Relaxed structures: Hf2Zr2NbN5

One point defect at a time was put into Hf2Zr2NbN5: N vacancy (next to 3 Hf and 3 Nb); N vacancy (next to 3 Nb and 3 Zr). The perfect cell has 40 atoms. Its lattice was held, and the atoms relaxed.

A neutral N vacancy (next to 3 Hf and 3 Nb) in Hf2Zr2NbN5 (R3m), 40-atom cell, relaxed in PBE:
{"group": "R3m", "cell": {"a": 6.435, "c": 39.191}, "sites": [["Hf", "3a", 0, 0, 0.3994], ["Hf", "3a", 0, 0, 0.9973], ["Hf", "9b", 0.1673, 0.3347, 0.7326], ["Hf", "9b", 0.1675, 0.335, 0.3317], ["N", "3a", 0, 0, 0.0983], ["N", "3a", 0, 0, 0.5012], ["N", "3a", 0, 0, 0.6984], ["N", "3a", 0, 0, 0.9027], ["N", "9b", 0.0003, 0.5001, 0.2997], ["N", "9b", 0.0003, 0.5002, 0.0983], ["N", "9b", 0.0011, 0.5006, 0.5015], ["N", "9b", 0.0027, 0.5014, 0.6989], ["N", "9b", 0.1669, 0.3338, 0.2352], ["Nb", "3a", 0, 0, 0.6006], ["Nb", "9b", 0.1682, 0.3363, 0.9333], ["Zr", "3a", 0, 0, 0.2022], ["Zr", "3a", 0, 0, 0.8], ["Zr", "9b", 0.0008, 0.5004, 0.8001], ["Zr", "9b", 0.0025, 0.5012, 0.202]]}

A neutral N vacancy (next to 3 Nb and 3 Zr) in Hf2Zr2NbN5 (R3m), 40-atom cell, relaxed in PBE:
{"group": "R3m", "cell": {"a": 6.435, "c": 39.191}, "sites": [["Hf", "3a", 0, 0, 0.3998], ["Hf", "3a", 0, 0, 0.9978], ["Hf", "9b", 0.1669, 0.3338, 0.7329], ["Hf", "9b", 0.1679, 0.3359, 0.3314], ["N", "3a", 0, 0, 0.0985], ["N", "3a", 0, 0, 0.2992], ["N", "3a", 0, 0, 0.5011], ["N", "3a", 0, 0, 0.6987], ["N", "9b", 0.0002, 0.5001, 0.902], ["N", "9b", 0.0005, 0.5003, 0.0985], ["N", "9b", 0.0012, 0.5006, 0.2998], ["N", "9b", 0.1672, 0.3344, 0.0319], ["N", "9b", 0.1675, 0.335, 0.8346], ["Nb", "3a", 0, 0, 0.5998], ["Nb", "9b", 0.0031, 0.5015, 0.6008], ["Zr", "3a", 0, 0, 0.2026], ["Zr", "3a", 0, 0, 0.8], ["Zr", "9b", 0.0018, 0.5009, 0.8003], ["Zr", "9b", 0.0039, 0.5019, 0.2015]]}
